Crystal record: ZrTiPbO2 (Cmcm)

This crystal was built from Zr2PbO2 (I4/mmm) by replacing 50% of the Zr by Ti in an ordered pattern.

How was it computed?
r2SCAN: meta-GGA DFT (our DFT code), gave the structure
HSE06: hybrid DFT (our DFT code), relaxed for itself
PBEsol: plane-wave DFT (our DFT code), relaxed for itself
PBEsol+SOC: plane-wave DFT (VASP), at the r2SCAN geometry

Computing times, on virtual CPUs of a shared AMD EPYC server
Method | k-points | One run
r2SCAN (our DFT code) | 6×6×6 | 2.1 min on 1 CPU
PBEsol (our DFT code) | 6×6×6 | 56 s on 1 CPU
PBEsol+SOC (VASP) | 6×6×6 | not given
r2SCAN+rVV10 (our DFT code) | 6×6×6 | 78 s on 1 CPU
TM (VASP) | 6×6×6 | not given
HSE06 (our DFT code) | 6×6×6 | 92 s on 8 CPUs
PBEsol+DMFT (w2dynamics) | 8×6×8 | not given
One run is the wall time to compute the 10-atom cell from scratch, at fixed geometry with those k-points, plus any analysis of its bands, orbitals and charges, which differs between methods. DMFT's k-points and times are for primitive cells, which can have fewer atoms, and one run covers its bands and all the iterations of its loop.

r2SCAN tends to overstate a metal's moments. HSE06 tends to make a metal's bands too wide and its moments too large, so a GGA is often nearer to measurement. The density of states is a broadened average over interpolated bands, and can be 20% or more from the value at the Fermi level itself. The spins were started parallel, and another order may lie lower.

What does the calculation predict?
Method | Formation energy (eV/atom) | Spin moment per atom (μB) | Volume per atom (Å³) | Density of states within 0.4 eV of E_F (states/eV per atom)
r2SCAN | −2.149 | 0.24 | 15.89 | 0.46
HSE06 | −2.075 | 0.25 | 16.01 | 0.22
PBEsol | n/a | 0.12 | n/a | 0.61
PBEsol+SOC | n/a | 0.19 | n/a | 0.63

It has no band gap in r2SCAN, and the states at the Fermi level are mainly Ti d. It has none in HSE06 either. Dynamical mean-field theory (PBEsol+DMFT in w2dynamics; U = 4.6 eV and J = 0.57 eV on Ti d; a static U of 8 eV on O p) describes the paramagnet at 600 K. Such results depend on U and J, and some true Mott insulators stay metals. The paramagnet is a metal whose quasiparticles are damped, so its mass enhancement is rough. It has a mass enhancement of 2.3 and unscreened d moments of up to 0.9 μB.

What is known of its stability?
At 0 K, r2SCAN finds no imaginary vibration at the zone centre.

Where are the atoms?
The crystal is orthorhombic, Cmcm (No. 63), with a = 5.068 Å, b = 12.270 Å, c = 5.109 Å. Its sites are O 8e (0.247, 0, 0); Ti 4c (0, 0.0874, 1/4); Zr 4c (0, 0.4122, 1/4); Pb 4c (0, 1/4, 3/4).